Computed properties of PtNiCu2Al6 (Cm)

The starting structure is that of Al3Ni2 (P-3m1), with 1/2 of the Ni replaced by Cu and 1/4 of the Ni replaced by Pt in one ordered arrangement.

The geometry is from r2SCAN (our DFT code, 500 eV cutoff) under symmetry constraints. Values from PBEsol (our DFT code) and the machine-learned potential PET-OMat-S follow a separate relaxation.

Computing times, on virtual CPUs of a shared AMD EPYC server
Method | k-points | One run
r2SCAN (our DFT code) | 8×8×8 | 3.1 min on 1 CPU
r2SCAN (VASP) | 8×8×8 | not given
PBEsol (our DFT code) | 8×8×8 | 2.1 min on 1 CPU
MS0 (VASP) | 8×8×8 | not given
r2SCAN (our DFT code, second run) | 8×8×8 | 2.2 min on 1 CPU
HSE06 (our DFT code) | 8×8×8 | 2.1 min on 12 CPUs
PET-OMat-S | n/a | under 1 s on 1 CPU
One run is the wall time to compute the 10-atom cell from scratch, at fixed geometry with those k-points, plus any analysis of its bands, orbitals and charges, which differs between methods.

The properties listed below are for a state with no moment on Ni. The density of states is a broadened average over interpolated bands, and can be 20% or more from the value at the Fermi level itself.

data_PtNiCu2Al6
_symmetry_space_group_name_H-M 'Cm'
_symmetry_Int_Tables_number 8
_cell_length_a 12.234
_cell_length_b 4.138
_cell_length_c 7.178
_cell_angle_alpha 90
_cell_angle_beta 125.92
_cell_angle_gamma 90
loop_
_atom_site_label
_atom_site_fract_x
_atom_site_fract_y
_atom_site_fract_z
Al1 0.9876 0 0.9971
Al2 0.3259 0 0.9994
Al3 0.6857 0 0.0167
Al4 0.489 0 0.4813
Al5 0.8247 0 0.4838
Al6 0.1741 0 0.5089
Ni1 0.929 0 0.264
Cu1 0.0786 0 0.7425
Cu2 0.5783 0 0.2468
Pt1 0.427 0 0.7595

Formation energy (eV/atom): r2SCAN gives −0.560, PBEsol gives −0.520, PET-OMat-S gives −0.517
Volume per atom (Å³): r2SCAN gives 14.72, PBEsol gives 14.66, PET-OMat-S gives 15.01
Bulk modulus (GPa): PBEsol gives 133, PET-OMat-S gives 120
Density of states at E_F (states/eV per atom): r2SCAN gives 0.18, PBEsol gives 0.20

It has no band gap in r2SCAN. It has none in HSE06 either. The force field EAM has no result, as it relaxes the parent to another structure.

At 0 K, PBEsol finds no imaginary vibration at the zone centre.